Crystal record: K2BaMgP2 (P-4m2)

This crystal was modelled from K2CaMgP2 (P-4m2) by replacing Ca by Ba.

Structure relaxed by HSE06 in the program VASP. Relaxed separately: r2SCAN (VASP) and the machine-learned potential PET-MAD-S 1.6.

Computing times, on virtual CPUs of a shared Intel Xeon server
Method | k-points | One run
HSE06 (VASP) | 5×5×3 | not given
r2SCAN (VASP) | 6×6×4 | not given
mBJ (VASP) | 6×6×4 | not given
TASK (GPAW) | 6×6×4 | 2 min on 2 CPUs
HSEsol (VASP) | 3×3×2 | not given
G0W0@HSE06 (VASP) | 2×2×1 | not given
QSGW (VASP) | 2×2×1 | not given
PET-MAD-S 1.6 | n/a | 1 s on 1 CPU
One run is the wall time to compute the 6-atom cell from scratch, at fixed geometry with those k-points, plus any analysis of its bands, orbitals and charges, which differs between methods. Semilocal runs correct the energies, forces and stresses of HSE06 (VASP) for a coarse k-mesh, and a single run's time leaves them out.

A machine-learned potential finds that this structure, once disturbed, distorts and gains at least 74 meV per atom. The formation energy's elemental references include orthorhombic P.

The crystal is tetragonal (P-4m2). Its primitive cell in JSON:
{"lattice_angstrom": [[5.0285, 0.0, 0.0], [0.0, 5.0285, 0.0], [0.0, 0.0, 7.716]], "species": ["Mg", "P", "P", "K", "K", "Ba"], "fractional": [[0.5, 0.5, 0.0], [0.0, 0.5, 0.7948], [0.5, 0.0, 0.2052], [0.0, 0.5, 0.3741], [0.5, 0.0, 0.6259], [0.0, 0.0, 0.0]]}

Property | Method and value
Band gap (eV) | HSE06 gives 1.14, r2SCAN gives 0.83
Formation energy (eV/atom) | HSE06 gives −0.567, r2SCAN gives −0.640, PET-MAD-S 1.6 gives −0.667
Volume per atom (Å³) | HSE06 gives 32.52, r2SCAN gives 32.57, PET-MAD-S 1.6 gives 32.73
Harmonic-mean electron mass (m_e) | r2SCAN gives 0.212

In HSE06 the gap is indirect; the conduction edge is mainly P s and Mg s. QSGW tends to overestimate gaps. The self-consistent QSGW in the program VASP gives a band gap of 1.50 eV. TASK in the program GPAW disagrees on the band gap, giving 2.15 eV. All-electron LDA in the program FLEUR disagrees on the band gap, giving 0.28 eV.

At 0 K, PBEsol in the program VASP finds a vibration that is very soft or unstable.